Orthorhombic Hf2Zr3TiIn2 from first principles

This crystal was built from HfTi2In (P4/mmm) by replacing 75% of the Ti by Zr in an ordered pattern.

VASP relaxed the cell in r2SCAN, with PBE PAW potentials (Ti_sv, Zr_sv, In_d, Hf_pv), a 450 eV cutoff, Gaussian smearing of 0.1 eV. A copy was also relaxed with PBEsol (GPAW) and the machine-learned potential PET-OMat-S.

Computing times, on virtual CPUs of a shared Intel Xeon server
Method | k-points | One run
r2SCAN (VASP) | 9×9×9 | not given
PBEsol (GPAW) | 9×9×9 | 3.2 min on 8 CPUs
PET-OMat-S | n/a | under 1 s on 1 CPU
One run is the wall time to compute the 8-atom cell from scratch, at fixed geometry with those k-points, plus any analysis of its bands, orbitals and charges, which differs between methods.

The density of states is a broadened average over interpolated bands, and can be 20% or more from the value at the Fermi level itself.

The crystal is orthorhombic (Fmmm). Its primitive cell in JSON:
{"lattice_angstrom": [[4.3928, 0.0, 4.4006], [0.0, 4.4092, 4.4006], [-4.3928, 0.0, 4.4006]], "species": ["Zr", "Zr", "Zr", "Ti", "In", "In", "Hf", "Hf"], "fractional": [[0.0, 0.5, 0.0], [0.5, 0.5, 0.5], [0.5, 0.0, 0.0], [0.0, 0.0, 0.5], [0.0, 0.5, 0.5], [0.5, 0.5, 0.0], [0.0, 0.0, 0.0], [0.5, 0.0, 0.5]]}

Property | Method and value
Formation energy (eV/atom) | r2SCAN gives −0.219, PBEsol gives −0.233, PET-OMat-S gives −0.173
Volume per atom (Å³) | r2SCAN gives 21.31, PBEsol gives 20.55, PET-OMat-S gives 21.47
Bulk modulus (GPa) | PET-OMat-S gives 89
Density of states within 0.4 eV of E_F (states/eV per atom) | r2SCAN gives 0.93, PBEsol gives 0.96

It has no band gap in r2SCAN, and the states at the Fermi level are mainly Zr d, Ti d and Hf d.

At 0 K, PET-OMat-S finds no imaginary vibration in a supercell of 64 atoms. Its r2SCAN energy of mixing from HfTi2In and HfZr2In in the P4/mmm structure is +15 meV/atom.